Relaxed structures: Pt3Ir2Co5

Biaxial strain was applied to Pt3Ir2Co5 in the (0001) plane. Positive strain is tensile. Indices refer to the conventional cell of the ordered crystal (P3m1). The atoms and the rest of the lattice relaxed, so that the only stress is the imposed one.

Pt3Ir2Co5 (P3m1), spin-polarized, relaxed in r2SCAN (VASP):
{"group": "P3m1", "cell": {"a": 2.676, "c": 21.3}, "sites": [["Co", "1b", "1/3", "2/3", 0.0585], ["Co", "1b", "1/3", "2/3", 0.4322], ["Co", "1c", "2/3", "1/3", 0.1476], ["Co", "1c", "2/3", "1/3", 0.3445], ["Co", "1c", "2/3", "1/3", 0.9702], ["Ir", "1b", "1/3", "2/3", 0.2458], ["Ir", "1b", "1/3", "2/3", 0.6442], ["Pt", "1b", "1/3", "2/3", 0.8707], ["Pt", "1c", "2/3", "1/3", 0.5328], ["Pt", "1c", "2/3", "1/3", 0.7534]]}

Pt3Ir2Co5 (P3m1), +0.75% biaxial strain in the (0001) plane, spin-polarized, relaxed in r2SCAN (VASP):
{"group": "P3m1", "cell": {"a": 2.697, "c": 21.158}, "sites": [["Co", "1b", "1/3", "2/3", 0.0586], ["Co", "1b", "1/3", "2/3", 0.4321], ["Co", "1c", "2/3", "1/3", 0.1471], ["Co", "1c", "2/3", "1/3", 0.3444], ["Co", "1c", "2/3", "1/3", 0.9704], ["Ir", "1b", "1/3", "2/3", 0.2458], ["Ir", "1b", "1/3", "2/3", 0.6443], ["Pt", "1b", "1/3", "2/3", 0.8707], ["Pt", "1c", "2/3", "1/3", 0.533], ["Pt", "1c", "2/3", "1/3", 0.7535]]}

Pt3Ir2Co5 (P3m1), +0.75% biaxial strain in the (0001) plane, spin-polarized, relaxed in PBEsol (Quantum ESPRESSO):
{"group": "P3m1", "cell": {"a": 2.672, "c": 20.991}, "sites": [["Co", "1b", "1/3", "2/3", 0.0579], ["Co", "1b", "1/3", "2/3", 0.4331], ["Co", "1c", "2/3", "1/3", 0.148], ["Co", "1c", "2/3", "1/3", 0.3448], ["Co", "1c", "2/3", "1/3", 0.9692], ["Ir", "1b", "1/3", "2/3", 0.2459], ["Ir", "1b", "1/3", "2/3", 0.6442], ["Pt", "1b", "1/3", "2/3", 0.8697], ["Pt", "1c", "2/3", "1/3", 0.5336], ["Pt", "1c", "2/3", "1/3", 0.7536]]}

Pt3Ir2Co5 (P3m1), +1.5% biaxial strain in the (0001) plane, spin-polarized, relaxed in r2SCAN (VASP):
{"group": "P3m1", "cell": {"a": 2.717, "c": 21.017}, "sites": [["Co", "1b", "1/3", "2/3", 0.0586], ["Co", "1b", "1/3", "2/3", 0.4321], ["Co", "1c", "2/3", "1/3", 0.1467], ["Co", "1c", "2/3", "1/3", 0.3445], ["Co", "1c", "2/3", "1/3", 0.9706], ["Ir", "1b", "1/3", "2/3", 0.2458], ["Ir", "1b", "1/3", "2/3", 0.6443], ["Pt", "1b", "1/3", "2/3", 0.8707], ["Pt", "1c", "2/3", "1/3", 0.5331], ["Pt", "1c", "2/3", "1/3", 0.7536]]}

Pt3Ir2Co5 (P3m1), +1.5% biaxial strain in the (0001) plane, spin-polarized, relaxed in PBEsol (Quantum ESPRESSO):
{"group": "P3m1", "cell": {"a": 2.692, "c": 20.869}, "sites": [["Co", "1b", "1/3", "2/3", 0.0578], ["Co", "1b", "1/3", "2/3", 0.4332], ["Co", "1c", "2/3", "1/3", 0.148], ["Co", "1c", "2/3", "1/3", 0.3449], ["Co", "1c", "2/3", "1/3", 0.969], ["Ir", "1b", "1/3", "2/3", 0.2459], ["Ir", "1b", "1/3", "2/3", 0.6443], ["Pt", "1b", "1/3", "2/3", 0.8696], ["Pt", "1c", "2/3", "1/3", 0.5338], ["Pt", "1c", "2/3", "1/3", 0.7535]]}

Pt3Ir2Co5 (P3m1), +2.25% biaxial strain in the (0001) plane, spin-polarized, relaxed in r2SCAN (VASP):
{"group": "P3m1", "cell": {"a": 2.737, "c": 20.879}, "sites": [["Co", "1b", "1/3", "2/3", 0.0586], ["Co", "1b", "1/3", "2/3", 0.432], ["Co", "1c", "2/3", "1/3", 0.1464], ["Co", "1c", "2/3", "1/3", 0.3446], ["Co", "1c", "2/3", "1/3", 0.9707], ["Ir", "1b", "1/3", "2/3", 0.2458], ["Ir", "1b", "1/3", "2/3", 0.6444], ["Pt", "1b", "1/3", "2/3", 0.8707], ["Pt", "1c", "2/3", "1/3", 0.5331], ["Pt", "1c", "2/3", "1/3", 0.7538]]}

Pt3Ir2Co5 (P3m1), +2.25% biaxial strain in the (0001) plane, spin-polarized, relaxed in PBEsol (Quantum ESPRESSO):
{"group": "P3m1", "cell": {"a": 2.711, "c": 20.745}, "sites": [["Co", "1b", "1/3", "2/3", 0.0577], ["Co", "1b", "1/3", "2/3", 0.4334], ["Co", "1c", "2/3", "1/3", 0.1479], ["Co", "1c", "2/3", "1/3", 0.345], ["Co", "1c", "2/3", "1/3", 0.9689], ["Ir", "1b", "1/3", "2/3", 0.246], ["Ir", "1b", "1/3", "2/3", 0.6443], ["Pt", "1b", "1/3", "2/3", 0.8694], ["Pt", "1c", "2/3", "1/3", 0.534], ["Pt", "1c", "2/3", "1/3", 0.7535]]}

Pt3Ir2Co5 (P3m1), +2.25% biaxial strain in the (0001) plane, other dimensions held, spin-polarized, relaxed in r2SCAN (VASP):
{"group": "P3m1", "cell": {"a": 2.737, "c": 21.299}, "sites": [["Co", "1b", "1/3", "2/3", 0.059], ["Co", "1b", "1/3", "2/3", 0.4321], ["Co", "1c", "2/3", "1/3", 0.1471], ["Co", "1c", "2/3", "1/3", 0.3443], ["Co", "1c", "2/3", "1/3", 0.9706], ["Ir", "1b", "1/3", "2/3", 0.246], ["Ir", "1b", "1/3", "2/3", 0.6441], ["Pt", "1b", "1/3", "2/3", 0.8708], ["Pt", "1c", "2/3", "1/3", 0.5331], ["Pt", "1c", "2/3", "1/3", 0.7529]]}

Pt3Ir2Co5 (P3m1), +2.25% biaxial strain in the (0001) plane, other dimensions held, spin-polarized, relaxed in PBEsol (Quantum ESPRESSO):
{"group": "P3m1", "cell": {"a": 2.711, "c": 21.113}, "sites": [["Co", "1b", "1/3", "2/3", 0.0577], ["Co", "1b", "1/3", "2/3", 0.4335], ["Co", "1c", "2/3", "1/3", 0.1484], ["Co", "1c", "2/3", "1/3", 0.345], ["Co", "1c", "2/3", "1/3", 0.9687], ["Ir", "1b", "1/3", "2/3", 0.2461], ["Ir", "1b", "1/3", "2/3", 0.6442], ["Pt", "1b", "1/3", "2/3", 0.8694], ["Pt", "1c", "2/3", "1/3", 0.5341], ["Pt", "1c", "2/3", "1/3", 0.753]]}
